Hexagonal Hf6MnInBi from first principles

Hf6MnInBi was derived from Zr6MnIn2 (P-62m) by replacing 50% of the In by Bi in an ordered pattern, then replacing Zr by Hf.

How was it computed?
VASP relaxed the cell in r2SCAN, with PBE PAW potentials (Mn_pv, In_d, Hf_pv, Bi_d), a 500 eV cutoff, Gaussian smearing of 0.1 eV. A copy was also relaxed with PBEsol (VASP) and the machine-learned potential MACE-MPA-0.

Computing times, on virtual CPUs of a shared Intel Xeon server
Method | k-points | One run
r2SCAN (VASP) | 5×5×10 | not given
r2SCAN (GPAW) | 5×5×10 | 3.4 min on 8 CPUs
PBEsol (VASP) | 5×5×10 | not given
v2-sregTM (VASP) | 5×5×10 | not given
revTPSS (VASP) | 5×5×10 | not given
MACE-MPA-0 | n/a | under 1 s on 1 CPU
PBEsol+DMFT (w2dynamics) | 10×6×6 | not given
One run is the wall time to compute the 9-atom cell from scratch, at fixed geometry with those k-points, plus any analysis of its bands, orbitals and charges, which differs between methods. DMFT's k-points and times are for primitive cells, which can have fewer atoms, and one run covers its bands and all the iterations of its loop.

The properties listed below are for a state with no moment on Mn. The formation energy's elemental references include antiferromagnetic fcc Mn. The density of states is a broadened average over interpolated bands, and can be 20% or more from the value at the Fermi level itself.

What does the calculation predict?
Formation energy (eV/atom): r2SCAN gives −0.160, PBEsol gives −0.212, MACE-MPA-0 gives −0.180
Volume per atom (Å³): r2SCAN gives 21.06, PBEsol gives 20.58, MACE-MPA-0 gives 21.31
Bulk modulus (GPa): MACE-MPA-0 gives 109
Density of states within 0.4 eV of E_F (states/eV per atom): r2SCAN gives 0.87, PBEsol gives 0.92

It has no band gap in r2SCAN, and the states at the Fermi level are mainly Hf d and Mn d. Dynamical mean-field theory (PBEsol+DMFT in w2dynamics; U = 6 eV and J = 0.76 eV on Mn d) describes the paramagnet at 600 K. Such results depend on U and J. The paramagnet is a Fermi liquid. It has a mass enhancement of 1.1 and no large unscreened d moment.

What is known of its stability?
At 0 K, MACE-MPA-0 finds no imaginary vibration in a supercell of 18 atoms.

Where are the atoms?
data_Hf6MnInBi
_symmetry_space_group_name_H-M 'P-6'
_symmetry_Int_Tables_number 174
_cell_length_a 7.89
_cell_length_b 7.89
_cell_length_c 3.516
_cell_angle_alpha 90
_cell_angle_beta 90
_cell_angle_gamma 120
loop_
_atom_site_label
_atom_site_fract_x
_atom_site_fract_y
_atom_site_fract_z
Mn1 0 0 0
Hf1 0.6223 0.0006 0
Hf2 0.0043 0.2417 0.5
Bi1 0.6667 0.3333 0.5
In1 0.3333 0.6667 0.5